Relaxed structures: Mg5AgZn2

In Mg5AgZn2, one Zn atom in 8 was replaced by Al or Cu. All runs used one cell of 32 atoms, in which the atoms and the lattice relaxed.

Mg5AgZn2 (Fmmm), relaxed in PBEsol (our DFT code):
{"group": "Fmmm", "cell": {"a": 9.881, "b": 9.935, "c": 12.526}, "sites": [["Ag", "8f", 0.25, 0.25, 0.25], ["Mg", "8e", 0.25, 0.25, 0], ["Mg", "16m", 0, 0.1672, 0.1503], ["Mg", "16n", 0.1678, 0, 0.3495], ["Zn", "8g", 0.1264, 0, 0], ["Zn", "8h", 0, 0.1258, 0.5]]}

Mg5AgZn2 (Fmmm), relaxed in BEEF-vdW (VASP):
{"group": "Fmmm", "cell": {"a": 10.07, "b": 10.162, "c": 12.649}, "sites": [["Ag", "8f", 0.25, 0.25, 0.25], ["Mg", "8e", 0.25, 0.25, 0], ["Mg", "16m", 0, 0.163, 0.1516], ["Mg", "16n", 0.1644, 0, 0.3481], ["Zn", "8g", 0.1297, 0, 0], ["Zn", "8h", 0, 0.129, 0.5]]}

Al substituting for Zn in Mg5AgZn2 (Fmmm), 1 in 8, relaxed in r2SCAN (our DFT code):
{"group": "Cmm2", "cell": {"a": 9.97, "b": 12.715, "c": 9.884}, "sites": [["Ag", "4c", 0.25, 0.25, 0.0003], ["Ag", "4c", 0.25, 0.25, 0.501], ["Al", "2b", 0, 0.5, 0.1216], ["Mg", "4d", 0.2462, 0, 0.9989], ["Mg", "4d", 0.2498, 0, 0.5005], ["Mg", "4e", 0, 0.1495, 0.0827], ["Mg", "4e", 0, 0.1496, 0.4191], ["Mg", "4e", 0, 0.3448, 0.9115], ["Mg", "4e", 0, 0.3502, 0.5809], ["Mg", "8f", 0.1682, 0.1493, 0.7498], ["Mg", "8f", 0.1699, 0.3494, 0.2523], ["Zn", "2a", 0, 0, 0.6241], ["Zn", "2a", 0, 0, 0.8753], ["Zn", "2b", 0, 0.5, 0.3764], ["Zn", "4d", 0.1249, 0, 0.2511], ["Zn", "4d", 0.125, 0.5, 0.751]]}

Al substituting for Zn in Mg5AgZn2 (Fmmm), 1 in 8, relaxed in PBEsol (our DFT code):
{"group": "Cmm2", "cell": {"a": 9.939, "b": 12.694, "c": 9.846}, "sites": [["Ag", "4c", 0.25, 0.25, 0.0004], ["Ag", "4c", 0.25, 0.25, 0.5012], ["Al", "2b", 0, 0.5, 0.1209], ["Mg", "4d", 0.2459, 0, 0.9988], ["Mg", "4d", 0.2499, 0, 0.5006], ["Mg", "4e", 0, 0.1502, 0.4192], ["Mg", "4e", 0, 0.1503, 0.0828], ["Mg", "4e", 0, 0.344, 0.9112], ["Mg", "4e", 0, 0.3495, 0.5809], ["Mg", "8f", 0.168, 0.1499, 0.7498], ["Mg", "8f", 0.1698, 0.3486, 0.2524], ["Zn", "2a", 0, 0, 0.6237], ["Zn", "2a", 0, 0, 0.8755], ["Zn", "2b", 0, 0.5, 0.3768], ["Zn", "4d", 0.1252, 0.5, 0.7511], ["Zn", "4d", 0.1253, 0, 0.2511]]}

Al substituting for Zn in Mg5AgZn2 (Fmmm), 1 in 8, relaxed in BEEF-vdW (VASP):
{"group": "Cmm2", "cell": {"a": 10.212, "b": 12.724, "c": 10.027}, "sites": [["Ag", "4c", 0.25, 0.25, 0.5005], ["Ag", "4c", 0.25, 0.25, 0.9998], ["Al", "2b", 0, 0.5, 0.1193], ["Mg", "4d", 0.2478, 0, 0.0001], ["Mg", "4d", 0.2499, 0.5, 0.5002], ["Mg", "4e", 0, 0.1511, 0.0862], ["Mg", "4e", 0, 0.1521, 0.4146], ["Mg", "4e", 0, 0.3439, 0.9106], ["Mg", "4e", 0, 0.3482, 0.5846], ["Mg", "8f", 0.1631, 0.1513, 0.7499], ["Mg", "8f", 0.1641, 0.3473, 0.251], ["Zn", "2a", 0, 0, 0.6196], ["Zn", "2a", 0, 0, 0.8795], ["Zn", "2b", 0, 0.5, 0.3793], ["Zn", "4d", 0.1285, 0, 0.2515], ["Zn", "4d", 0.1285, 0.5, 0.7514]]}

Cu substituting for Zn in Mg5AgZn2 (Fmmm), 1 in 8, relaxed in r2SCAN (our DFT code):
{"group": "Cmm2", "cell": {"a": 9.951, "b": 12.491, "c": 9.915}, "sites": [["Ag", "4c", 0.25, 0.25, 0.4982], ["Ag", "4c", 0.25, 0.25, 0.9988], ["Cu", "2b", 0, 0.5, 0.1278], ["Mg", "4d", 0.2463, 0.5, 0.0023], ["Mg", "4d", 0.2492, 0.5, 0.4998], ["Mg", "4e", 0, 0.1492, 0.0809], ["Mg", "4e", 0, 0.1505, 0.4178], ["Mg", "4e", 0, 0.3512, 0.5822], ["Mg", "4e", 0, 0.3548, 0.9258], ["Mg", "8f", 0.1642, 0.3516, 0.2463], ["Mg", "8f", 0.1665, 0.1502, 0.7499], ["Zn", "2a", 0, 0, 0.6238], ["Zn", "2a", 0, 0, 0.8759], ["Zn", "2b", 0, 0.5, 0.3732], ["Zn", "4d", 0.1259, 0, 0.2506], ["Zn", "4d", 0.1259, 0.5, 0.7509]]}

Cu substituting for Zn in Mg5AgZn2 (Fmmm), 1 in 8, relaxed in PBEsol (our DFT code):
{"group": "Cmm2", "cell": {"a": 9.887, "b": 12.518, "c": 9.87}, "sites": [["Ag", "4c", 0.25, 0.25, 0.4981], ["Ag", "4c", 0.25, 0.25, 0.9988], ["Cu", "2b", 0, 0.5, 0.1278], ["Mg", "4d", 0.246, 0.5, 0.0024], ["Mg", "4d", 0.2492, 0.5, 0.4997], ["Mg", "4e", 0, 0.1499, 0.0808], ["Mg", "4e", 0, 0.1513, 0.4176], ["Mg", "4e", 0, 0.3503, 0.5823], ["Mg", "4e", 0, 0.3543, 0.9261], ["Mg", "8f", 0.1644, 0.3509, 0.2463], ["Mg", "8f", 0.1667, 0.151, 0.7499], ["Zn", "2a", 0, 0, 0.6235], ["Zn", "2a", 0, 0, 0.8762], ["Zn", "2b", 0, 0.5, 0.3735], ["Zn", "4d", 0.1261, 0, 0.2506], ["Zn", "4d", 0.1262, 0.5, 0.7507]]}

Cu substituting for Zn in Mg5AgZn2 (Fmmm), 1 in 8, relaxed in BEEF-vdW (VASP):
{"group": "Cmm2", "cell": {"a": 10.099, "b": 12.629, "c": 10.075}, "sites": [["Ag", "4c", 0.25, 0.25, 0.4977], ["Ag", "4c", 0.25, 0.25, 0.9984], ["Cu", "2b", 0, 0.5, 0.1253], ["Mg", "4d", 0.2465, 0.5, 0.0026], ["Mg", "4d", 0.2492, 0.5, 0.4999], ["Mg", "4e", 0, 0.1512, 0.0846], ["Mg", "4e", 0, 0.1532, 0.4139], ["Mg", "4e", 0, 0.3494, 0.5862], ["Mg", "4e", 0, 0.3539, 0.9232], ["Mg", "8f", 0.161, 0.3496, 0.2458], ["Mg", "8f", 0.1624, 0.1525, 0.7495], ["Zn", "2a", 0, 0, 0.6199], ["Zn", "2a", 0, 0, 0.8793], ["Zn", "2b", 0, 0.5, 0.3769], ["Zn", "4d", 0.1293, 0, 0.2511], ["Zn", "4d", 0.13, 0.5, 0.7511]]}
